Relaxed structures: Ga4C

One point defect at a time was put into Ga4C: C vacancy (4-fold site); Li interstitial. The perfect cell has 30 atoms. Its lattice was held, and the atoms relaxed.

A neutral C vacancy (4-fold site) in Ga4C (R-3m), 30-atom cell, relaxed in PBE (GPAW):
29
Lattice="3.8347 6.642 0 3.8347 -6.642 0 3.8347 2.214 -11.6875" pbc="T T T"
Ga 7.634 -1.837 -11.081
Ga 9.243 0.936 -11.083
Ga 6.034 0.945 -10.988
C 7.656 0.004 -9.979
Ga 5.078 2.996 -9.686
Ga 10.156 2.984 -9.748
Ga 7.614 7.38 -9.689
C 7.665 -0.001 -8.66
Ga 8.835 3.754 -7.93
Ga 6.256 3.732 -7.763
Ga 7.568 6.002 -7.759
C 7.646 0.011 -7.315
Ga 6.001 -0.934 -6.417
Ga 7.636 1.91 -6.42
Ga 5.41 5.736 -6.252
Ga 5.838 -3.378 -5.573
Ga 3.877 0.148 -5.313
Ga 5.634 3.213 -5.32
C 3.603 2.35 -4.861
C 4.482 1.836 -4.069
Ga 5.278 -1.483 -3.865
Ga 7.744 2.801 -3.87
Ga 2.518 -1.458 -3.789
Ga 3.878 -5.096 -1.778
Ga 6.352 -0.813 -1.78
Ga 1.404 -0.811 -1.721
Ga 5.255 1.386 -0.481
Ga 3.838 3.86 -0.352
Ga 2.405 1.389 -0.349

A neutral Li interstitial in Ga4C (R-3m), 30-atom cell, relaxed in PBE (GPAW):
{"group": "R3m", "cell": {"a": 7.669, "c": 35.062}, "sites": [["C", "3a", 0, 0, 0.2099], ["C", "3a", 0, 0, 0.2482], ["C", "3a", 0, 0, 0.286], ["C", "3a", 0, 0, 0.7167], ["C", "3a", 0, 0, 0.7541], ["C", "3a", 0, 0, 0.7926], ["Ga", "9b", 0.0529, 0.5265, 0.8478], ["Ga", "9b", 0.0605, 0.5302, 0.3497], ["Ga", "9b", 0.098, 0.549, 0.2203], ["Ga", "9b", 0.0997, 0.5498, 0.7207], ["Ga", "9b", 0.1912, 0.3823, 0.4851], ["Ga", "9b", 0.1951, 0.3903, 0.9847], ["Ga", "9b", 0.2162, 0.4325, 0.1117], ["Ga", "9b", 0.2181, 0.4361, 0.6114], ["Li", "3a", 0, 0, 0.6193]]}
